Monoclinic BaCaZn2Bi2H2 from first principles

This crystal was derived from SrZnBiH (P3m1) by replacing Sr by Ba, then making a 1 + 1 superlattice of Ba and Ca (10-10) planes (on the ordered crystal's own axes).

Method
The geometry is from HSE06 (VASP, 520 eV cutoff) under symmetry constraints. Values from r2SCAN (VASP) and the machine-learned potential PET-OMAD-S+D3(BJ) follow a separate relaxation.

Computing times, on virtual CPUs of a shared Intel Xeon server
Method | k-points | One run
HSE06 (VASP) | 4×4×2 | not given
r2SCAN (VASP) | 6×6×4 | not given
mTASK (VASP) | 6×6×4 | not given
GLLB-SC (GPAW) | 6×6×4 | 5.9 min on 2 CPUs
r2SCANh (VASP) | 4×3×2 | not given
PET-OMAD-S+D3(BJ) | n/a | under 1 s on 1 CPU
One run is the wall time to compute the 8-atom cell from scratch, at fixed geometry with those k-points, plus any analysis of its bands, orbitals and charges, which differs between methods. Semilocal runs correct the energies, forces and stresses of HSE06 (VASP) for a coarse k-mesh, and a single run's time leaves them out.

Spin-orbit coupling is left out of the properties listed below, though the crystal holds Bi. The HSE06 k-mesh is coarse, which can put its gap about 0.05 eV off.

Structure
The crystal is monoclinic (Pm). Its primitive cell in fractional coordinates:
a, b, c = 4.555, 5.128, 7.843 Å; α, β, γ = 89.39°, 90°, 90°
H 0.5 0.9603 0.1466
H 0 0.925 0.6895
Zn 0.5 0.6296 0.1586
Zn 0 0.59 0.6733
Ca 0 0.0028 0.9982
Ba 0.5 0.0088 0.5007
Bi 0 0.4769 0.3251
Bi 0.5 0.4375 0.8413

Stability
At 0 K, PET-OMAD-S+D3(BJ) finds no imaginary vibration in a supercell of 32 atoms.

Properties
Property | HSE06 | r2SCAN | PET-OMAD-S+D3(BJ)
Band gap (eV) | 1.03 | 0.80 | n/a
Formation energy (eV/atom) | −0.573 | −0.605 | −0.537
Volume per atom (Å³) | 22.90 | 22.77 | 20.77
Bulk modulus (GPa) | n/a | n/a | 47
Harmonic-mean electron mass (m_e) | n/a | 0.068 | n/a

In HSE06 the gap is direct in this ordered cell; the valence edge is mainly Bi p; the conduction edge is mainly Zn s and Bi s. Local-orbital LDA in the program PySCF disagrees on the band gap, giving 0.34 eV. PBEsol+D3(BJ) in the program GPAW disagrees on the band gap, giving 0.36 eV.